Relaxed structures: Bi2O2Se

In Bi2O2Se, a fraction x of the Se atoms was replaced by Te. Every composition used one cell of 20 atoms with 4 of these sites, and the atoms and the lattice relaxed.

Bi2O2Te (C2/m), relaxed in PBEsol:
{"group": "C2/m", "cell": {"a": 5.608, "b": 5.611, "c": 6.912, "beta": 113.92}, "sites": [["Bi", "4i", 0.1526, 0.5, 0.3049], ["O", "4h", 0, 0.25, 0.5], ["Te", "2a", 0, 0, 0]]}
